Relaxed structures: Ti2Pd

In Ti2Pd, one Ti atom in 18 was replaced by Rh, La or Lu. All runs used one cell of 27 atoms, in which the atoms and the lattice relaxed.

Rh substituting for Ti in Ti2Pd (I4/mmm), 1 in 18, relaxed in r2SCAN:
{"group": "I4mm", "cell": {"a": 9.31, "c": 9.875}, "sites": [["Pd", "2a", 0, 0, 0.9965], ["Pd", "8c", 0.1621, 0.1621, 0.5015], ["Pd", "8d", 0, 0.3363, 0.0031], ["Rh", "2a", 0, 0, 0.2892], ["Ti", "2a", 0, 0, 0.6661], ["Ti", "8c", 0.1668, 0.1668, 0.8398], ["Ti", "8c", 0.1697, 0.1697, 0.1633], ["Ti", "8d", 0, 0.3316, 0.6668], ["Ti", "8d", 0, 0.3341, 0.3375]]}

Rh substituting for Ti in Ti2Pd (I4/mmm), 1 in 18, relaxed in PBEsol:
{"group": "I4mm", "cell": {"a": 9.276, "c": 9.707}, "sites": [["Pd", "2a", 0, 0, 0.997], ["Pd", "8c", 0.1613, 0.1613, 0.5012], ["Pd", "8d", 0, 0.3368, 0.0025], ["Rh", "2a", 0, 0, 0.2906], ["Ti", "2a", 0, 0, 0.6669], ["Ti", "8c", 0.1671, 0.1671, 0.8398], ["Ti", "8c", 0.1695, 0.1695, 0.1639], ["Ti", "8d", 0, 0.3314, 0.667], ["Ti", "8d", 0, 0.3338, 0.3368]]}

Rh substituting for Ti in Ti2Pd (I4/mmm), 1 in 18, relaxed in HSE06:
{"group": "I4mm", "cell": {"a": 9.213, "c": 10.05}, "sites": [["Pd", "2a", 0, 0, 0.9973], ["Pd", "8c", 0.1615, 0.1615, 0.5011], ["Pd", "8d", 0, 0.3365, 0.0046], ["Rh", "2a", 0, 0, 0.2862], ["Ti", "2a", 0, 0, 0.6692], ["Ti", "8c", 0.1667, 0.1667, 0.84], ["Ti", "8c", 0.171, 0.171, 0.1622], ["Ti", "8d", 0, 0.331, 0.6675], ["Ti", "8d", 0, 0.3349, 0.3364]]}

La substituting for Ti in Ti2Pd (I4/mmm), 1 in 18, relaxed in r2SCAN:
{"group": "I4mm", "cell": {"a": 9.445, "c": 9.98}, "sites": [["La", "2a", 0, 0, 0.3541], ["Pd", "2a", 0, 0, 0.9984], ["Pd", "8c", 0.1836, 0.1836, 0.5047], ["Pd", "8d", 0, 0.3277, 0.9992], ["Ti", "2a", 0, 0, 0.6652], ["Ti", "8c", 0.1649, 0.1649, 0.832], ["Ti", "8c", 0.1687, 0.1687, 0.1644], ["Ti", "8d", 0, 0.3326, 0.6599], ["Ti", "8d", 0, 0.3429, 0.3353]]}

La substituting for Ti in Ti2Pd (I4/mmm), 1 in 18, relaxed in PBEsol:
{"group": "I4mm", "cell": {"a": 9.397, "c": 9.816}, "sites": [["La", "2a", 0, 0, 0.3544], ["Pd", "2a", 0, 0, 0.9991], ["Pd", "8c", 0.1846, 0.1846, 0.5033], ["Pd", "8d", 0, 0.3249, 0.9998], ["Ti", "2a", 0, 0, 0.6622], ["Ti", "8c", 0.164, 0.164, 0.8307], ["Ti", "8c", 0.1685, 0.1685, 0.1664], ["Ti", "8d", 0, 0.3334, 0.6595], ["Ti", "8d", 0, 0.343, 0.3364]]}

La substituting for Ti in Ti2Pd (I4/mmm), 1 in 18, relaxed in HSE06:
{"group": "I4mm", "cell": {"a": 9.36, "c": 10.136}, "sites": [["La", "2a", 0, 0, 0.3554], ["Pd", "2a", 0, 0, 0.998], ["Pd", "8c", 0.1821, 0.1821, 0.506], ["Pd", "8d", 0, 0.331, 0.9986], ["Ti", "2a", 0, 0, 0.6685], ["Ti", "8c", 0.1657, 0.1657, 0.8323], ["Ti", "8c", 0.1691, 0.1691, 0.1632], ["Ti", "8d", 0, 0.3317, 0.6614], ["Ti", "8d", 0, 0.3426, 0.3329]]}

Lu substituting for Ti in Ti2Pd (I4/mmm), 1 in 18, relaxed in r2SCAN:
{"group": "I4mm", "cell": {"a": 9.364, "c": 10.008}, "sites": [["Lu", "2a", 0, 0, 0.3503], ["Pd", "2a", 0, 0, 0.9981], ["Pd", "8c", 0.1754, 0.1754, 0.5046], ["Pd", "8d", 0, 0.332, 0.9986], ["Ti", "2a", 0, 0, 0.6652], ["Ti", "8c", 0.1662, 0.1662, 0.8336], ["Ti", "8c", 0.1676, 0.1676, 0.1627], ["Ti", "8d", 0, 0.3332, 0.6624], ["Ti", "8d", 0, 0.337, 0.3347]]}

Lu substituting for Ti in Ti2Pd (I4/mmm), 1 in 18, relaxed in PBEsol:
{"group": "I4mm", "cell": {"a": 9.319, "c": 9.857}, "sites": [["Lu", "2a", 0, 0, 0.3492], ["Pd", "2a", 0, 0, 0.9984], ["Pd", "8c", 0.1756, 0.1756, 0.5043], ["Pd", "8d", 0, 0.3317, 0.9988], ["Ti", "2a", 0, 0, 0.6642], ["Ti", "8c", 0.1659, 0.1659, 0.8333], ["Ti", "8c", 0.1677, 0.1677, 0.1631], ["Ti", "8d", 0, 0.3334, 0.6627], ["Ti", "8d", 0, 0.3366, 0.3349]]}

Lu substituting for Ti in Ti2Pd (I4/mmm), 1 in 18, relaxed in HSE06:
{"group": "I4mm", "cell": {"a": 9.284, "c": 10.161}, "sites": [["Lu", "2a", 0, 0, 0.3525], ["Pd", "2a", 0, 0, 0.9963], ["Pd", "8c", 0.1761, 0.1761, 0.5057], ["Pd", "8d", 0, 0.3324, 0.9982], ["Ti", "2a", 0, 0, 0.6666], ["Ti", "8c", 0.1664, 0.1664, 0.8327], ["Ti", "8c", 0.1673, 0.1673, 0.1633], ["Ti", "8d", 0, 0.3329, 0.6629], ["Ti", "8d", 0, 0.3376, 0.3334]]}
